Relaxed structures: Ti4Co7Ge6

Hydrostatic pressure was applied to Ti4Co7Ge6. The atoms and the lattice relaxed at each pressure.

Ti4Co7Ge6 (Im-3m), at 2 GPa, relaxed in PBEsol (VASP):
{"group": "Im-3m", "cell": {"a": 7.535}, "sites": [["Co", "2a", 0, 0, 0], ["Co", "12d", 0, 0.25, 0.5], ["Ge", "12e", 0, 0, 0.3123], ["Ti", "8c", 0.25, 0.25, 0.25]]}

Ti4Co7Ge6 (Im-3m), at 4 GPa, relaxed in PBEsol (VASP):
{"group": "Im-3m", "cell": {"a": 7.51}, "sites": [["Co", "2a", 0, 0, 0], ["Co", "12d", 0, 0.25, 0.5], ["Ge", "12e", 0, 0, 0.312], ["Ti", "8c", 0.25, 0.25, 0.25]]}

Ti4Co7Ge6 (Im-3m), at 6 GPa, relaxed in PBEsol (VASP):
{"group": "Im-3m", "cell": {"a": 7.487}, "sites": [["Co", "2a", 0, 0, 0], ["Co", "12d", 0, 0.25, 0.5], ["Ge", "12e", 0, 0, 0.3118], ["Ti", "8c", 0.25, 0.25, 0.25]]}

Ti4Co7Ge6 (Im-3m), at 8 GPa, relaxed in PBEsol (VASP):
{"group": "Im-3m", "cell": {"a": 7.465}, "sites": [["Co", "2a", 0, 0, 0], ["Co", "12d", 0, 0.25, 0.5], ["Ge", "12e", 0, 0, 0.3115], ["Ti", "8c", 0.25, 0.25, 0.25]]}
